Relaxed structures: Sc3Cu6Ga5

One point defect at a time was put into Sc3Cu6Ga5: Sc vacancy (12-fold site); Sc interstitial. The perfect cell has 28 atoms. Its lattice was held, and the atoms relaxed.

A neutral Sc vacancy (12-fold site) in Sc3Cu6Ga5 (C2/m), 28-atom cell, relaxed in r2SCAN:
{"group": "C2/m", "cell": {"a": 12.551, "b": 8.596, "c": 8.308, "beta": 109.33}, "sites": [["Cu", "8j", 0.0005, 0.3206, 0.747], ["Cu", "8j", 0.1184, 0.2699, 0.0595], ["Cu", "8j", 0.1252, 0.2735, 0.5627], ["Ga", "2b", 0, 0.5, 0], ["Ga", "2d", 0, 0.5, 0.5], ["Ga", "8j", 0.1674, 0.1475, 0.3331], ["Ga", "8j", 0.1703, 0.149, 0.8363], ["Sc", "2c", 0, 0, 0.5], ["Sc", "4i", 0.1983, 0.5, 0.8478], ["Sc", "4i", 0.1996, 0.5, 0.3513]]}

A neutral Sc vacancy (12-fold site) in Sc3Cu6Ga5 (C2/m), 28-atom cell, relaxed in PBEsol:
{"group": "C2/m", "cell": {"a": 12.46, "b": 8.55, "c": 8.274, "beta": 109.39}, "sites": [["Cu", "8j", 0.0005, 0.3221, 0.7471], ["Cu", "8j", 0.1183, 0.2695, 0.0593], ["Cu", "8j", 0.1252, 0.2737, 0.5626], ["Ga", "2b", 0, 0.5, 0], ["Ga", "2d", 0, 0.5, 0.5], ["Ga", "8j", 0.1673, 0.1473, 0.333], ["Ga", "8j", 0.1706, 0.1489, 0.8363], ["Sc", "2c", 0, 0, 0.5], ["Sc", "4i", 0.1986, 0.5, 0.8481], ["Sc", "4i", 0.2001, 0.5, 0.3514]]}

A neutral Sc interstitial in Sc3Cu6Ga5 (C2/m), 28-atom cell, relaxed in r2SCAN:
{"group": "C2/m", "cell": {"a": 12.551, "b": 8.596, "c": 8.308, "beta": 109.33}, "sites": [["Cu", "4g", 0, 0.3036, 0], ["Cu", "4h", 0, 0.3294, 0.5], ["Cu", "8j", 0.1106, 0.2594, 0.3125], ["Cu", "8j", 0.1166, 0.2645, 0.8042], ["Ga", "4i", 0.0003, 0.5, 0.2451], ["Ga", "8j", 0.1831, 0.1538, 0.093], ["Ga", "8j", 0.1933, 0.1611, 0.5988], ["Sc", "2c", 0, 0, 0.5], ["Sc", "4i", 0.0035, 0, 0.8311], ["Sc", "4i", 0.1908, 0.5, 0.0931], ["Sc", "4i", 0.1986, 0.5, 0.5987]]}

A neutral Sc interstitial in Sc3Cu6Ga5 (C2/m), 28-atom cell, relaxed in PBEsol:
{"group": "C2/m", "cell": {"a": 12.46, "b": 8.55, "c": 8.274, "beta": 109.39}, "sites": [["Cu", "4g", 0, 0.3047, 0], ["Cu", "4h", 0, 0.3308, 0.5], ["Cu", "8j", 0.1102, 0.2582, 0.3125], ["Cu", "8j", 0.1163, 0.2641, 0.8041], ["Ga", "4i", 0.0009, 0.5, 0.2448], ["Ga", "8j", 0.1834, 0.1537, 0.0931], ["Ga", "8j", 0.1937, 0.1602, 0.5992], ["Sc", "2c", 0, 0, 0.5], ["Sc", "4i", 0.0035, 0, 0.8317], ["Sc", "4i", 0.1913, 0.5, 0.0929], ["Sc", "4i", 0.199, 0.5, 0.5991]]}
